Mg5Zn3Se6Te2 (P1)

This crystal was modelled from Cd4Se3Te (Cm; itself made from CdSe by substitution) by replacing Cd by Zn, then replacing 62.5% of the Zn by Mg in an ordered pattern.

How was it computed?
The geometry is from LDA (VASP, 450 eV cutoff). Single-point runs followed with the hybrid HSE06@PBE (GPAW).

Computing times, on virtual CPUs of a shared server
Method | k-points | One run
LDA (VASP) | 4×4×4 | not given
TASK (GPAW) | 4×4×4 | 45 min on 8 CPUs
HSE06@PBE (GPAW) | 2×2×2 | 4.8 min on 4 CPUs
One run is the wall time to compute the 16-atom cell from scratch, at fixed geometry with those k-points, plus any analysis of its bands, orbitals and charges, which differs between methods.

Spin-orbit coupling is left out of the properties listed below, though the crystal holds Te.

What does the calculation predict?
Property | Method and value
Band gap (eV) | LDA gives 1.55, HSE06@PBE gives 2.59
Formation energy (eV/atom) | LDA gives −0.917
Volume per atom (Å³) | LDA gives 25.50

In LDA the gap is direct in this ordered cell; the valence edge is mainly Te p and Se p; the conduction edge is mainly Se s and Zn s. TASK in the program GPAW disagrees on the band gap, giving 3.45 eV. Local-orbital LDA in the program CP2K has no result, as its relaxation didn't settle in 14 steps.

What is known of its stability?
At 0 K, the machine-learned potential PET-OMat-S+D3(BJ) finds no imaginary vibration at the zone centre.

Where are the atoms?
The crystal is triclinic, P1 (No. 1), with a = 7.953 Å, b = 7.967 Å, c = 8.335 Å, α = 105.1°, β = 104.9°, γ = 117.1°. Its sites are Se (0.612, 0.737, 0.848), (0.102, 0.216, 0.321), (0.517, 0.152, 0.165), (0.026, 0.629, 0.668), (0.008, 0.644, 0.154), (0.531, 0.158, 0.672); Mg (0.915, 0.412, 0.326), (0.420, 0.923, 0.836), (0.342, 0.343, 0.659), (0.403, 0.929, 0.332), (0.838, 0.812, 0.679); Zn (0.839, 0.833, 0.161), (0.910, 0.422, 0.836), (0.333, 0.325, 0.171); Te (0.605, 0.727, 0.331), (0.103, 0.235, 0.842).